Relaxed structures: LaPS

A uniaxial stress strained LaPS along [100]. Positive strain is tensile. The atoms and the rest of the lattice relaxed, so that the only stress is the imposed one.

LaPS (Pnma), relaxed in HSE06 (VASP):
{"group": "Pnma", "cell": {"a": 5.699, "b": 5.589, "c": 17.274}, "sites": [["La", "4c", 0.0172, 0.25, 0.8627], ["La", "4c", 0.0181, 0.75, 0.6489], ["P", "8d", 0.1883, 0.0482, 0.4971], ["S", "4c", 0.0138, 0.75, 0.8195], ["S", "4c", 0.0157, 0.25, 0.6887]]}

LaPS (Pnma), relaxed in PBEsol (VASP):
{"group": "Pnma", "cell": {"a": 5.649, "b": 5.549, "c": 17.025}, "sites": [["La", "4c", 0.018, 0.25, 0.8627], ["La", "4c", 0.0203, 0.75, 0.6492], ["P", "8d", 0.1919, 0.0455, 0.4971], ["S", "4c", 0.0162, 0.75, 0.8203], ["S", "4c", 0.0172, 0.25, 0.6885]]}

LaPS (Pnma), -1.5% uniaxial strain along [100], relaxed in HSE06 (VASP):
{"group": "Pnma", "cell": {"a": 5.613, "b": 5.595, "c": 17.36}, "sites": [["La", "4c", 0.0174, 0.25, 0.8626], ["La", "4c", 0.0184, 0.75, 0.6481], ["P", "8d", 0.1911, 0.0482, 0.4972], ["S", "4c", 0.015, 0.75, 0.8185], ["S", "4c", 0.0161, 0.25, 0.6885]]}

LaPS (Pnma), -1.5% uniaxial strain along [100], relaxed in PBEsol (VASP):
{"group": "Pnma", "cell": {"a": 5.564, "b": 5.554, "c": 17.123}, "sites": [["La", "4c", 0.018, 0.25, 0.8626], ["La", "4c", 0.0202, 0.75, 0.6484], ["P", "8d", 0.1948, 0.0455, 0.4973], ["S", "4c", 0.017, 0.75, 0.8191], ["S", "4c", 0.0171, 0.25, 0.6883]]}

LaPS (Pnma), -1.5% uniaxial strain along [100], relaxed in r2SCAN (VASP):
{"group": "Pnma", "cell": {"a": 5.646, "b": 5.632, "c": 17.424}, "sites": [["La", "4c", 0.0167, 0.25, 0.8628], ["La", "4c", 0.0177, 0.75, 0.6488], ["P", "8d", 0.19, 0.0498, 0.497], ["S", "4c", 0.0139, 0.75, 0.8189], ["S", "4c", 0.0153, 0.25, 0.6888]]}

LaPS (Pnma), +1.5% uniaxial strain along [100], relaxed in HSE06 (VASP):
{"group": "Pnma", "cell": {"a": 5.784, "b": 5.582, "c": 17.196}, "sites": [["La", "4c", 0.0173, 0.25, 0.8627], ["La", "4c", 0.018, 0.75, 0.6495], ["P", "8d", 0.1856, 0.0481, 0.497], ["S", "4c", 0.0128, 0.75, 0.8204], ["S", "4c", 0.0155, 0.25, 0.689]]}

LaPS (Pnma), +1.5% uniaxial strain along [100], relaxed in PBEsol (VASP):
{"group": "Pnma", "cell": {"a": 5.733, "b": 5.543, "c": 16.938}, "sites": [["La", "4c", 0.0183, 0.25, 0.8629], ["La", "4c", 0.0206, 0.75, 0.6499], ["P", "8d", 0.189, 0.0455, 0.497], ["S", "4c", 0.0155, 0.75, 0.8214], ["S", "4c", 0.0175, 0.25, 0.6887]]}

LaPS (Pnma), +1.5% uniaxial strain along [100], relaxed in r2SCAN (VASP):
{"group": "Pnma", "cell": {"a": 5.818, "b": 5.616, "c": 17.252}, "sites": [["La", "4c", 0.0176, 0.25, 0.8629], ["La", "4c", 0.0186, 0.75, 0.6502], ["P", "8d", 0.1846, 0.0496, 0.4967], ["S", "4c", 0.0126, 0.75, 0.8209], ["S", "4c", 0.0158, 0.25, 0.6894]]}

LaPS (Pnma), +3% uniaxial strain along [100], relaxed in HSE06 (VASP):
{"group": "Pnma", "cell": {"a": 5.87, "b": 5.573, "c": 17.125}, "sites": [["La", "4c", 0.0192, 0.25, 0.8626], ["La", "4c", 0.0203, 0.75, 0.6497], ["P", "8d", 0.1831, 0.0479, 0.4968], ["S", "4c", 0.0136, 0.75, 0.8212], ["S", "4c", 0.0172, 0.25, 0.6894]]}

LaPS (Pnma), +3% uniaxial strain along [100], relaxed in PBEsol (VASP):
{"group": "Pnma", "cell": {"a": 5.818, "b": 5.536, "c": 16.861}, "sites": [["La", "4c", 0.0189, 0.25, 0.8632], ["La", "4c", 0.0212, 0.75, 0.6505], ["P", "8d", 0.1862, 0.0454, 0.4968], ["S", "4c", 0.0149, 0.75, 0.8225], ["S", "4c", 0.0181, 0.25, 0.6891]]}

LaPS (Pnma), +3% uniaxial strain along [100], relaxed in r2SCAN (VASP):
{"group": "Pnma", "cell": {"a": 5.904, "b": 5.609, "c": 17.175}, "sites": [["La", "4c", 0.0184, 0.25, 0.863], ["La", "4c", 0.019, 0.75, 0.6507], ["P", "8d", 0.182, 0.0495, 0.4966], ["S", "4c", 0.0118, 0.75, 0.8218], ["S", "4c", 0.0163, 0.25, 0.6899]]}

LaPS (Pnma), +3% uniaxial strain along [100], other dimensions held, relaxed in HSE06 (VASP):
{"group": "Pnma", "cell": {"a": 5.87, "b": 5.588, "c": 17.273}, "sites": [["La", "4c", 0.0173, 0.25, 0.8625], ["La", "4c", 0.0176, 0.75, 0.6497], ["P", "8d", 0.183, 0.0484, 0.4968], ["S", "4c", 0.0116, 0.75, 0.8207], ["S", "4c", 0.0151, 0.25, 0.6894]]}

LaPS (Pnma), +3% uniaxial strain along [100], other dimensions held, relaxed in PBEsol (VASP):
{"group": "Pnma", "cell": {"a": 5.818, "b": 5.549, "c": 17.025}, "sites": [["La", "4c", 0.0176, 0.25, 0.8627], ["La", "4c", 0.0195, 0.75, 0.6501], ["P", "8d", 0.1863, 0.0457, 0.4969], ["S", "4c", 0.0138, 0.75, 0.8217], ["S", "4c", 0.0167, 0.25, 0.6891]]}

LaPS (Pnma), +3% uniaxial strain along [100], other dimensions held, relaxed in r2SCAN (VASP):
{"group": "Pnma", "cell": {"a": 5.904, "b": 5.624, "c": 17.337}, "sites": [["La", "4c", 0.0178, 0.25, 0.8625], ["La", "4c", 0.0185, 0.75, 0.6503], ["P", "8d", 0.182, 0.0499, 0.4966], ["S", "4c", 0.0117, 0.75, 0.8211], ["S", "4c", 0.0158, 0.25, 0.6897]]}
